Trigonal LuScAl2O6 from first principles

This crystal was modelled from LaYAl2O6 (R32; itself made from LaAlO3 by substitution) by replacing La by Lu, then replacing Y by Sc.

The geometry is from PBE (VASP, 520 eV cutoff) under symmetry constraints. Single-point runs followed with r2SCAN (VASP). Values from the machine-learned potential SevenNet-0 follow a separate relaxation.

Computing times, on virtual CPUs of a shared server
Method | k-points | One run
PBE (VASP) | 6×6×6 | 1.8 min on 1 CPU
r2SCAN (VASP) | 6×6×6 | 5.9 min on 1 CPU
SevenNet-0 | n/a | under 1 s on 1 CPU
One run is the wall time to compute the 10-atom cell from scratch, at fixed geometry with those k-points, plus any analysis of its bands, orbitals and charges, which differs between methods.

A machine-learned potential finds that this structure, once disturbed, distorts and gains at least 76 meV per atom. PBE (VASP): With the Lu_3 pseudopotential, Lu's bonds to O and F come out up to about 1% shorter than in all-electron runs with the same functional, and volumes up to 4% smaller.

Property | Method and value
Band gap (eV) | PBE gives 4.04, r2SCAN gives 4.54
Formation energy (eV/atom) | PBE gives −3.240
Volume per atom (Å³) | PBE gives 9.88, SevenNet-0 gives 9.89
Harmonic-mean electron mass (m_e) | PBE gives 1.820
Harmonic-mean hole mass (m_e) | PBE gives 0.88

In PBE the gap is direct; the valence edge is mainly O p; the conduction edge is mainly Sc d.

At 0 K, SevenNet-0 finds it unstable, with imaginary vibration at the zone centre (down to 198i cm⁻¹).

The crystal is trigonal (R32). Its primitive cell in JSON:
{"lattice_angstrom": [[-2.6055, -1.5043, 4.2011], [2.6055, -1.5043, 4.2011], [0.0, 3.0086, 4.2011]], "species": ["O", "O", "O", "O", "O", "O", "Al", "Al", "Sc", "Lu"], "fractional": [[0.6025, 0.0, 0.3975], [0.0, 0.3975, 0.6025], [0.3975, 0.6025, 0.0], [0.9106, 0.5, 0.0894], [0.0894, 0.9106, 0.5], [0.5, 0.0894, 0.9106], [0.7509, 0.7509, 0.7509], [0.2491, 0.2491, 0.2491], [0.0, 0.0, 0.0], [0.5, 0.5, 0.5]]}